Relaxed structures: Sn2WMoS8

The amount of Cl in Sn2WMoS8 was varied, by putting it in place of one S atom (site 2 of 4) in cells of 48 and 12 atoms. In each cell the atoms and the lattice relaxed.

Sn2WMoS8 (P-6m2), relaxed in rVV10 (our DFT code):
{"group": "P-6m2", "cell": {"a": 3.432, "c": 24.419}, "sites": [["Mo", "1f", "2/3", "1/3", 0.5], ["S", "2h", "1/3", "2/3", 0.0621], ["S", "2h", "1/3", "2/3", 0.438], ["S", "2i", "2/3", "1/3", 0.1827], ["S", "2i", "2/3", "1/3", 0.3187], ["Sn", "2h", "1/3", "2/3", 0.2507], ["W", "1e", "2/3", "1/3", 0]]}

Sn2WMoS8 (P-6m2), relaxed in BEEF-vdW (VASP):
{"group": "P-6m2", "cell": {"a": 3.409, "c": 26.355}, "sites": [["Mo", "1f", "2/3", "1/3", 0.5], ["S", "2h", "1/3", "2/3", 0.0572], ["S", "2h", "1/3", "2/3", 0.4429], ["S", "2i", "2/3", "1/3", 0.1882], ["S", "2i", "2/3", "1/3", 0.313], ["Sn", "2h", "1/3", "2/3", 0.2506], ["W", "1e", "2/3", "1/3", 0]]}

Sn2WMoS8 (P-6m2), relaxed in LDA (GPAW):
{"group": "P-6m2", "cell": {"a": 3.33, "c": 23.479}, "sites": [["Mo", "1f", "2/3", "1/3", 0.5], ["S", "2h", "1/3", "2/3", 0.0635], ["S", "2h", "1/3", "2/3", 0.4367], ["S", "2i", "2/3", "1/3", 0.1818], ["S", "2i", "2/3", "1/3", 0.3207], ["Sn", "2h", "1/3", "2/3", 0.2512], ["W", "1e", "2/3", "1/3", 0]]}

Cl substituting for S (site 2 of 4) in Sn2WMoS8 (P-6m2), 3.12% Cl, relaxed in r2SCAN+rVV10 (our DFT code):
{"group": "P3m1", "cell": {"a": 6.764, "c": 24.579}, "sites": [["Cl", "1a", 0, 0, 0.0633], ["Mo", "1c", "2/3", "1/3", 0.5001], ["Mo", "3d", 0.1667, 0.3333, 0.5001], ["S", "1a", 0, 0, 0.4392], ["S", "1a", 0, 0, 0.5609], ["S", "1a", 0, 0, 0.9418], ["S", "1c", "2/3", "1/3", 0.184], ["S", "1c", "2/3", "1/3", 0.3166], ["S", "1c", "2/3", "1/3", 0.6834], ["S", "1c", "2/3", "1/3", 0.8159], ["S", "3d", 0, 0.5, 0.5609], ["S", "3d", 0.0032, 0.5016, 0.9386], ["S", "3d", 0.1664, 0.3328, 0.8158], ["S", "3d", 0.1666, 0.3331, 0.1841], ["S", "3d", 0.1669, 0.3337, 0.6832], ["S", "3d", 0.1671, 0.3342, 0.3168], ["S", "3d", 0.5, 0.0001, 0.4392], ["S", "3d", 0.5005, 0.0009, 0.0601], ["Sn", "1a", 0, 0, 0.2509], ["Sn", "1a", 0, 0, 0.7492], ["Sn", "3d", 0.0001, 0.5, 0.7495], ["Sn", "3d", 0.5, 0.0001, 0.2505], ["W", "1c", "2/3", "1/3", 0.9992], ["W", "3d", 0.1708, 0.3415, 0.9998]]}

Cl substituting for S (site 2 of 4) in Sn2WMoS8 (P-6m2), 3.12% Cl, relaxed in rVV10 (our DFT code):
{"group": "P3m1", "cell": {"a": 6.878, "c": 24.414}, "sites": [["Cl", "1a", 0, 0, 0.0649], ["Mo", "1c", "2/3", "1/3", 0.5001], ["Mo", "3d", 0.1667, 0.3333, 0.5001], ["S", "1a", 0, 0, 0.4381], ["S", "1a", 0, 0, 0.562], ["S", "1a", 0, 0, 0.9407], ["S", "1c", "2/3", "1/3", 0.1824], ["S", "1c", "2/3", "1/3", 0.3187], ["S", "1c", "2/3", "1/3", 0.6815], ["S", "1c", "2/3", "1/3", 0.8176], ["S", "3d", 0.0035, 0.5017, 0.9372], ["S", "3d", 0.166, 0.332, 0.8172], ["S", "3d", 0.1664, 0.3327, 0.1827], ["S", "3d", 0.167, 0.3341, 0.6811], ["S", "3d", 0.1672, 0.3344, 0.3189], ["S", "3d", 0.5, 0, 0.562], ["S", "3d", 0.5, 0.0001, 0.4382], ["S", "3d", 0.5004, 0.0008, 0.0612], ["Sn", "1a", 0, 0, 0.2515], ["Sn", "1a", 0, 0, 0.7484], ["Sn", "3d", 0, 0.5, 0.7493], ["Sn", "3d", 0.5001, 0.0002, 0.2508], ["W", "1c", "2/3", "1/3", 0.9989], ["W", "3d", 0.1709, 0.3417, 0.9997]]}

Cl substituting for S (site 2 of 4) in Sn2WMoS8 (P-6m2), 3.12% Cl, relaxed in BEEF-vdW (VASP):
{"group": "P3m1", "cell": {"a": 6.837, "c": 26.28}, "sites": [["Cl", "1a", 0, 0, 0.0605], ["Mo", "1c", "2/3", "1/3", 0.5], ["Mo", "3d", 0.1667, 0.3333, 0.5], ["S", "1a", 0, 0, 0.4429], ["S", "1a", 0, 0, 0.5571], ["S", "1a", 0, 0, 0.9458], ["S", "1c", "2/3", "1/3", 0.187], ["S", "1c", "2/3", "1/3", 0.3122], ["S", "1c", "2/3", "1/3", 0.6877], ["S", "1c", "2/3", "1/3", 0.8129], ["S", "3d", 0, 0.5, 0.5571], ["S", "3d", 0.0037, 0.5018, 0.9424], ["S", "3d", 0.1664, 0.3329, 0.8127], ["S", "3d", 0.1666, 0.3332, 0.187], ["S", "3d", 0.1668, 0.3335, 0.6876], ["S", "3d", 0.1669, 0.3339, 0.3123], ["S", "3d", 0.5, 0, 0.4429], ["S", "3d", 0.5005, 0.001, 0.0565], ["Sn", "1a", 0, 0, 0.2499], ["Sn", "1a", 0, 0, 0.7499], ["Sn", "3d", 0.5, 0, 0.7501], ["Sn", "3d", 0.5, 0.0001, 0.2498], ["W", "1c", "2/3", "1/3", 0.9992], ["W", "3d", 0.1712, 0.3425, 0.9999]]}

Cl substituting for S (site 2 of 4) in Sn2WMoS8 (P-6m2), 12.5% Cl, spin-polarized, relaxed in r2SCAN+rVV10 (our DFT code):
12
Lattice="3.3857 0 0 -1.6929 2.9321 0 0 0 24.7858" pbc="T T T"
Cl 0 1.955 1.572
S 1.693 0.977 4.645
Sn 0 1.955 6.282
S 1.693 0.977 7.907
S 0 1.955 10.917
Mo 1.693 0.977 12.412
S 0 1.955 13.906
S 1.693 0.977 16.911
Sn 0 1.955 18.537
S 1.693 0.977 20.168
S 0 1.955 23.217
W 1.693 0.977 24.634

Cl substituting for S (site 2 of 4) in Sn2WMoS8 (P-6m2), 12.5% Cl, spin-polarized, relaxed in rVV10 (our DFT code):
12
Lattice="3.4455 0 0 -1.7228 2.9839 0 0 0 24.5537" pbc="T T T"
Cl 0 1.989 1.601
S 1.723 0.995 4.538
Sn 0 1.989 6.21
S 1.723 0.995 7.864
S 0 1.989 10.779
Mo 1.723 0.995 12.289
S 0 1.989 13.8
S 1.723 0.995 16.71
Sn 0 1.989 18.366
S 1.723 0.995 20.032
S 0 1.989 22.991
W 1.723 0.995 24.419

Cl substituting for S (site 2 of 4) in Sn2WMoS8 (P-6m2), 12.5% Cl, spin-polarized, relaxed in LDA (GPAW) (doubtful):
12
Lattice="3.343 0 0 -1.6715 2.8951 0 0 0 23.6301" pbc="T T T"
Cl 0 1.93 1.529
S 1.672 0.965 4.347
Sn 0 1.93 5.99
S 1.672 0.965 7.615
S 0 1.93 10.345
Mo 1.672 0.965 11.827
S 0 1.93 13.31
S 1.672 0.965 16.038
Sn 0 1.93 17.667
S 1.672 0.965 19.302
S 0 1.93 22.107
W 1.672 0.965 23.518
